Relaxed structures: HfZr2TiN4

In HfZr2TiN4, one Zr atom in 8 (site 2 of 2) was replaced by Sc, Ru or Ta. All runs used one cell of 32 atoms, in which the atoms and the lattice relaxed.

HfZr2TiN4 (P3m1), relaxed in r2SCAN+SOC:
{"group": "P3m1", "cell": {"a": 3.117, "c": 10.77}, "sites": [["Hf", "1a", 0, 0, 0.8684], ["N", "1b", "1/3", "2/3", 0.2527], ["N", "1b", "1/3", "2/3", 0.5094], ["N", "1b", "1/3", "2/3", 0.744], ["N", "1b", "1/3", "2/3", 0.9941], ["Ti", "1c", "2/3", "1/3", 0.6258], ["Zr", "1a", 0, 0, 0.3813], ["Zr", "1c", "2/3", "1/3", 0.1243]]}

HfZr2TiN4 (P3m1), relaxed in HSE06:
{"group": "P3m1", "cell": {"a": 3.108, "c": 10.7}, "sites": [["Hf", "1a", 0, 0, 0.8685], ["N", "1b", "1/3", "2/3", 0.2529], ["N", "1b", "1/3", "2/3", 0.5091], ["N", "1b", "1/3", "2/3", 0.7431], ["N", "1b", "1/3", "2/3", 0.9949], ["Ti", "1c", "2/3", "1/3", 0.6255], ["Zr", "1a", 0, 0, 0.3813], ["Zr", "1c", "2/3", "1/3", 0.1247]]}

Sc substituting for Zr (site 2 of 2) in HfZr2TiN4 (P3m1), 1 in 8, relaxed in r2SCAN:
{"group": "P3m1", "cell": {"a": 6.227, "c": 10.756}, "sites": [["Hf", "1a", 0, 0, 0.1313], ["Hf", "3d", 0, 0.5, 0.1315], ["N", "1c", "2/3", "1/3", 0.0059], ["N", "1c", "2/3", "1/3", 0.2556], ["N", "1c", "2/3", "1/3", 0.491], ["N", "1c", "2/3", "1/3", 0.7462], ["N", "3d", 0.1664, 0.3328, 0.4911], ["N", "3d", 0.1665, 0.333, 0.2562], ["N", "3d", 0.1665, 0.333, 0.0059], ["N", "3d", 0.1666, 0.3333, 0.7469], ["Sc", "1a", 0, 0, 0.6185], ["Ti", "1b", "1/3", "2/3", 0.3736], ["Ti", "3d", 0.3317, 0.1659, 0.376], ["Zr", "1b", "1/3", "2/3", 0.8764], ["Zr", "3d", 0.0033, 0.5016, 0.6181], ["Zr", "3d", 0.3325, 0.1663, 0.8749]]}

Sc substituting for Zr (site 2 of 2) in HfZr2TiN4 (P3m1), 1 in 8, relaxed in PBEsol:
{"group": "P3m1", "cell": {"a": 6.187, "c": 10.668}, "sites": [["Hf", "1a", 0, 0, 0.1315], ["Hf", "3d", 0.5001, 0.0001, 0.1317], ["N", "1c", "2/3", "1/3", 0.0054], ["N", "1c", "2/3", "1/3", 0.2566], ["N", "1c", "2/3", "1/3", 0.4905], ["N", "1c", "2/3", "1/3", 0.7464], ["N", "3d", 0.1665, 0.3329, 0.4906], ["N", "3d", 0.1665, 0.333, 0.2571], ["N", "3d", 0.1665, 0.333, 0.0054], ["N", "3d", 0.1667, 0.3335, 0.747], ["Sc", "1a", 0, 0, 0.6184], ["Ti", "1b", "1/3", "2/3", 0.3738], ["Ti", "3d", 0.3318, 0.1659, 0.376], ["Zr", "1b", "1/3", "2/3", 0.8761], ["Zr", "3d", 0.0024, 0.5012, 0.618], ["Zr", "3d", 0.3326, 0.1663, 0.8747]]}

Sc substituting for Zr (site 2 of 2) in HfZr2TiN4 (P3m1), 1 in 8, relaxed in HSE06:
{"group": "P3m1", "cell": {"a": 6.208, "c": 10.688}, "sites": [["Hf", "1a", 0, 0, 0.1311], ["Hf", "3d", 0.0003, 0.5002, 0.1313], ["N", "1c", "2/3", "1/3", 0.0053], ["N", "1c", "2/3", "1/3", 0.256], ["N", "1c", "2/3", "1/3", 0.4909], ["N", "1c", "2/3", "1/3", 0.7459], ["N", "3d", 0.1664, 0.3327, 0.2569], ["N", "3d", 0.1664, 0.3328, 0.4912], ["N", "3d", 0.1665, 0.3329, 0.0052], ["N", "3d", 0.1666, 0.3333, 0.7468], ["Sc", "1a", 0, 0, 0.6185], ["Ti", "1b", "1/3", "2/3", 0.3737], ["Ti", "3d", 0.3316, 0.1658, 0.3765], ["Zr", "1b", "1/3", "2/3", 0.8763], ["Zr", "3d", 0.0034, 0.5017, 0.618], ["Zr", "3d", 0.3326, 0.1663, 0.8747]]}

Ta substituting for Zr (site 2 of 2) in HfZr2TiN4 (P3m1), 1 in 8, relaxed in r2SCAN:
{"group": "P3m1", "cell": {"a": 6.211, "c": 10.755}, "sites": [["Hf", "1a", 0, 0, 0.1318], ["Hf", "3d", 0.5001, 0.0002, 0.1316], ["N", "1c", "2/3", "1/3", 0.0056], ["N", "1c", "2/3", "1/3", 0.2565], ["N", "1c", "2/3", "1/3", 0.4902], ["N", "1c", "2/3", "1/3", 0.7476], ["N", "3d", 0.1612, 0.3224, 0.493], ["N", "3d", 0.1628, 0.3256, 0.7451], ["N", "3d", 0.167, 0.334, 0.0053], ["N", "3d", 0.1671, 0.3341, 0.257], ["Ta", "1a", 0, 0, 0.6198], ["Ti", "1b", "1/3", "2/3", 0.3741], ["Ti", "3d", 0.3333, 0.1666, 0.374], ["Zr", "1b", "1/3", "2/3", 0.8742], ["Zr", "3d", 0.3338, 0.1669, 0.8759], ["Zr", "3d", 0.501, 0.002, 0.6182]]}

Ta substituting for Zr (site 2 of 2) in HfZr2TiN4 (P3m1), 1 in 8, relaxed in PBEsol:
{"group": "P3m1", "cell": {"a": 6.174, "c": 10.667}, "sites": [["Hf", "1a", 0, 0, 0.1319], ["Hf", "3d", 0.5, 0, 0.1317], ["N", "1c", "2/3", "1/3", 0.0053], ["N", "1c", "2/3", "1/3", 0.2572], ["N", "1c", "2/3", "1/3", 0.4899], ["N", "1c", "2/3", "1/3", 0.7475], ["N", "3d", 0.1615, 0.323, 0.4928], ["N", "3d", 0.163, 0.326, 0.7449], ["N", "3d", 0.1671, 0.3341, 0.0049], ["N", "3d", 0.1671, 0.3342, 0.2577], ["Ta", "1a", 0, 0, 0.6197], ["Ti", "1b", "1/3", "2/3", 0.3744], ["Ti", "3d", 0.3331, 0.1665, 0.374], ["Zr", "1b", "1/3", "2/3", 0.874], ["Zr", "3d", 0.3336, 0.1668, 0.8758], ["Zr", "3d", 0.501, 0.0019, 0.6181]]}

Ta substituting for Zr (site 2 of 2) in HfZr2TiN4 (P3m1), 1 in 8, relaxed in r2SCAN+SOC:
{"group": "P3m1", "cell": {"a": 6.21, "c": 10.754}, "sites": [["Hf", "1a", 0, 0, 0.1318], ["Hf", "3d", 0.5001, 0.0002, 0.1316], ["N", "1c", "2/3", "1/3", 0.0057], ["N", "1c", "2/3", "1/3", 0.2564], ["N", "1c", "2/3", "1/3", 0.4903], ["N", "1c", "2/3", "1/3", 0.7475], ["N", "3d", 0.1612, 0.3223, 0.493], ["N", "3d", 0.1628, 0.3256, 0.745], ["N", "3d", 0.167, 0.3341, 0.0054], ["N", "3d", 0.1671, 0.3342, 0.2569], ["Ta", "1a", 0, 0, 0.6198], ["Ti", "1b", "1/3", "2/3", 0.3741], ["Ti", "3d", 0.3332, 0.1666, 0.3739], ["Zr", "1b", "1/3", "2/3", 0.8742], ["Zr", "3d", 0.3338, 0.1669, 0.876], ["Zr", "3d", 0.501, 0.002, 0.6183]]}

Ta substituting for Zr (site 2 of 2) in HfZr2TiN4 (P3m1), 1 in 8, relaxed in HSE06:
{"group": "P3m1", "cell": {"a": 6.193, "c": 10.683}, "sites": [["Hf", "1a", 0, 0, 0.1317], ["Hf", "3d", 0.5002, 0.0004, 0.1315], ["N", "1c", "2/3", "1/3", 0.0047], ["N", "1c", "2/3", "1/3", 0.2574], ["N", "1c", "2/3", "1/3", 0.4905], ["N", "1c", "2/3", "1/3", 0.7474], ["N", "3d", 0.1614, 0.3229, 0.493], ["N", "3d", 0.1632, 0.3263, 0.745], ["N", "3d", 0.1671, 0.3341, 0.0045], ["N", "3d", 0.1671, 0.3343, 0.2577], ["Ta", "1a", 0, 0, 0.62], ["Ti", "1b", "1/3", "2/3", 0.3747], ["Ti", "3d", 0.3332, 0.1666, 0.3743], ["Zr", "1b", "1/3", "2/3", 0.8738], ["Zr", "3d", 0.3338, 0.1669, 0.8756], ["Zr", "3d", 0.5011, 0.0022, 0.6183]]}
